Crystal record: TaCo2Cu (P3m1)

This crystal was built from TiCo2Cu (P3m1; itself made from Ti by substitution) by replacing Ti by Ta.

How was it computed?
We optimised the atoms and lattice with plane-wave PBEsol in VASP, keeping the symmetry. For comparison we relaxed it with the machine-learned potential MACE-MPA-0.

Computing times, on virtual CPUs of a shared Intel Xeon (Granite Rapids) server
Method | k-points | One run
PBEsol (VASP) | 17×17×5 | 2.6 min on 2 CPUs
MACE-MPA-0 | n/a | under 1 s on 1 CPU
One run is the wall time to compute the 4-atom cell from scratch, at fixed geometry with those k-points, plus any analysis of its bands, orbitals and charges, which differs between methods.

The density of states is a broadened average over interpolated bands, and can be 20% or more from the value at the Fermi level itself. The Fermi velocity is from interpolated bands, which at times puts it 10 to 20% too low. Bulk TaCo2Cu was computed with parallel spins. At its relaxed geometry under PBEsol, the lower of two antiparallel starts ends within 15 meV per magnetic atom, so the true order is left open.

Where are the atoms?
The crystal is trigonal (P3m1). Its primitive cell in extended XYZ format, in Å:
4
Lattice="2.655 0 0 -1.3275 2.2993 0 0 0 8.3643" pbc="T T T"
Ta 0 1.533 0.994
Co 0 1.533 5.302
Co 1.328 0.766 7.136
Cu 1.328 0.766 3.296

What does the calculation predict?
Formation energy (eV/atom): PBEsol gives 0.262, MACE-MPA-0 gives 0.241
Spin moment per atom (μB): PBEsol gives 0.71
Volume per atom (Å³): PBEsol gives 12.77, MACE-MPA-0 gives 13.23
Bulk modulus (GPa): MACE-MPA-0 gives 142
Density of states at E_F (states/eV per atom): PBEsol gives 0.99
Mean Fermi velocity (10⁵ m/s): PBEsol gives 2.8

It has no band gap in PBEsol, and the states at the Fermi level are mainly Co d.

What is known of its stability?
At 0 K, MACE-MPA-0 finds no imaginary vibration in a supercell of 64 atoms. In PBEsol it is unstable against its elements.